Cubic HfGa4 from first principles

HfGa4 was built from MnGa4 (Im-3m) by replacing Mn by Hf.

Structure relaxed by PBE in the program VASP. Also run on that structure: r2SCAN (GPAW). Relaxed separately: the machine-learned potential PET-OMat-S and PBEsol (GPAW).

Computing times, on virtual CPUs of a shared server
Method | k-points | One run
PBE (VASP) | 6×6×6 | not given
PBEsol (GPAW) | 6×6×6 | 2.1 min on 2 CPUs
r2SCAN (GPAW) | 6×6×6 | 3.5 min on 4 CPUs
PET-OMat-S | n/a | under 1 s on 1 CPU
One run is the wall time to compute the 10-atom cell from scratch, at fixed geometry with those k-points, plus any analysis of its bands, orbitals and charges, which differs between methods.

A machine-learned potential finds that this structure, once disturbed, distorts and gains at least 275 meV per atom. The density of states is a broadened average over interpolated bands, and can be 20% or more from the value at the Fermi level itself.

The crystal is cubic (Im-3m). Its 10-atom cell in extended XYZ format, in Å:
10
Lattice="3.6232 -2.5609 -4.4408 3.6232 5.1262 0 3.6264 -2.5631 4.4369" pbc="T T T"
Hf 0 0 0
Hf 5.436 0.001 -0.002
Ga 4.531 -1.281 2.217
Ga 4.53 2.564 -0.001
Ga 4.53 -1.28 -2.221
Ga 2.718 0.001 -0.001
Ga 6.341 1.283 -2.221
Ga 6.343 -2.561 -0.003
Ga 6.343 1.282 2.217
Ga 8.155 0.002 -0.003

Property | Method and value
Formation energy (eV/atom) | PBE gives 0.123, PET-OMat-S gives 0.097
Volume per atom (Å³) | PBE gives 24.74, PET-OMat-S gives 24.26, PBEsol gives 23.66
Bulk modulus (GPa) | PET-OMat-S gives 48
Density of states within 0.4 eV of E_F (states/eV per atom) | PBE gives 0.97, r2SCAN gives 0.77, PBEsol gives 1.00

It has no band gap in PBE, and the states at the Fermi level are mainly Ga p and Hf d.

At 0 K, PBE finds it unstable, with imaginary vibration at the zone centre (down to 82i cm⁻¹). In PBE it is unstable against its elements.